Relaxed structures: Ba2SrMnO6

In Ba2SrMnO6, a fraction x of the O atoms was replaced by S. Every composition used one cell of 10 atoms with 6 of these sites, and the atoms and the lattice relaxed.

Ba2SrMnO6 (Fm-3m), spin-polarized, relaxed in PBEsol (GPAW):
{"group": "Fm-3m", "cell": {"a": 8.352}, "sites": [["Ba", "8c", 0.25, 0.25, 0.25], ["Mn", "4b", 0, 0, 0.5], ["O", "24e", 0, 0, 0.2811], ["Sr", "4a", 0, 0, 0]]}
